Relaxed structures: Li2FeBr4

In Li2FeBr4, one Fe atom in 4 was replaced by Cu, In or Bi. All runs used one cell of 28 atoms, in which the atoms and the lattice relaxed.

Li2FeBr4 (Cmmm), spin-polarized, relaxed in r2SCAN:
{"group": "Cmmm", "cell": {"a": 7.744, "b": 11.017, "c": 3.816}, "sites": [["Br", "4g", 0.2344, 0.5, 0], ["Br", "4j", 0, 0.2593, 0.5], ["Fe", "2c", 0, 0.5, 0.5], ["Li", "4e", 0.25, 0.25, 0]]}

Li2FeBr4 (Cmmm), spin-polarized, relaxed in PBEsol:
{"group": "Cmmm", "cell": {"a": 7.699, "b": 10.774, "c": 3.722}, "sites": [["Br", "4g", 0.2356, 0.5, 0], ["Br", "4j", 0, 0.2594, 0.5], ["Fe", "2c", 0, 0.5, 0.5], ["Li", "4e", 0.25, 0.25, 0]]}

Cu substituting for Fe in Li2FeBr4 (Cmmm), 1 in 4, spin-polarized, relaxed in r2SCAN:
{"group": "Immm", "cell": {"a": 7.814, "b": 10.72, "c": 15.489}, "sites": [["Br", "4g", 0, 0.2572, 0], ["Br", "4h", 0, 0.2676, 0.5], ["Br", "8l", 0, 0.2587, 0.2491], ["Br", "8m", 0.2324, 0.5, 0.1243], ["Br", "8m", 0.2348, 0.5, 0.3693], ["Cu", "2b", 0, 0.5, 0.5], ["Fe", "2d", 0, 0.5, 0], ["Fe", "4j", 0, 0.5, 0.2512], ["Li", "16o", 0.2479, 0.2531, 0.3761]]}

Cu substituting for Fe in Li2FeBr4 (Cmmm), 1 in 4, spin-polarized, relaxed in PBEsol:
{"group": "Immm", "cell": {"a": 7.681, "b": 10.685, "c": 15.108}, "sites": [["Br", "4g", 0, 0.2595, 0], ["Br", "4h", 0, 0.2667, 0.5], ["Br", "8l", 0, 0.2581, 0.2479], ["Br", "8m", 0.2341, 0.5, 0.1236], ["Br", "8m", 0.2352, 0.5, 0.3673], ["Cu", "2b", 0, 0.5, 0.5], ["Fe", "2d", 0, 0.5, 0], ["Fe", "4j", 0, 0.5, 0.2492], ["Li", "16o", 0.2453, 0.2543, 0.3753]]}

In substituting for Fe in Li2FeBr4 (Cmmm), 1 in 4, spin-polarized, relaxed in r2SCAN:
{"group": "Immm", "cell": {"a": 7.742, "b": 11.126, "c": 15.395}, "sites": [["Br", "4g", 0, 0.2587, 0], ["Br", "4h", 0, 0.2505, 0.5], ["Br", "8l", 0, 0.2594, 0.2499], ["Br", "8m", 0.2374, 0.5, 0.123], ["Br", "8m", 0.2387, 0.5, 0.3682], ["Fe", "2d", 0, 0.5, 0], ["Fe", "4j", 0, 0.5, 0.2452], ["In", "2b", 0, 0.5, 0.5], ["Li", "16o", 0.2446, 0.2571, 0.1275]]}

In substituting for Fe in Li2FeBr4 (Cmmm), 1 in 4, spin-polarized, relaxed in PBEsol:
{"group": "Immm", "cell": {"a": 7.656, "b": 10.897, "c": 15.179}, "sites": [["Br", "4g", 0, 0.2477, 0], ["Br", "4h", 0, 0.2579, 0.5], ["Br", "8l", 0, 0.2594, 0.2503], ["Br", "8m", 0.237, 0.5, 0.1327], ["Br", "8m", 0.2377, 0.5, 0.3774], ["Fe", "2b", 0, 0.5, 0.5], ["Fe", "4j", 0, 0.5, 0.2572], ["In", "2d", 0, 0.5, 0], ["Li", "16o", 0.2448, 0.2566, 0.3729]]}

Bi substituting for Fe in Li2FeBr4 (Cmmm), 1 in 4, spin-polarized, relaxed in r2SCAN:
{"group": "Immm", "cell": {"a": 7.808, "b": 11.164, "c": 15.465}, "sites": [["Bi", "2d", 0, 0.5, 0], ["Br", "4g", 0, 0.2436, 0], ["Br", "4h", 0, 0.258, 0.5], ["Br", "8l", 0, 0.261, 0.2487], ["Br", "8m", 0.2397, 0.5, 0.3778], ["Br", "8m", 0.2478, 0.5, 0.1358], ["Fe", "2b", 0, 0.5, 0.5], ["Fe", "4j", 0, 0.5, 0.2635], ["Li", "16o", 0.2396, 0.259, 0.3706]]}

Bi substituting for Fe in Li2FeBr4 (Cmmm), 1 in 4, spin-polarized, relaxed in PBEsol:
{"group": "Immm", "cell": {"a": 7.697, "b": 10.966, "c": 15.244}, "sites": [["Bi", "2b", 0, 0.5, 0.5], ["Br", "4g", 0, 0.2587, 0], ["Br", "4h", 0, 0.2404, 0.5], ["Br", "8l", 0, 0.2614, 0.2507], ["Br", "8m", 0.2387, 0.5, 0.122], ["Br", "8m", 0.2494, 0.5, 0.3628], ["Fe", "2d", 0, 0.5, 0], ["Fe", "4j", 0, 0.5, 0.2366], ["Li", "16o", 0.2402, 0.2576, 0.1286]]}
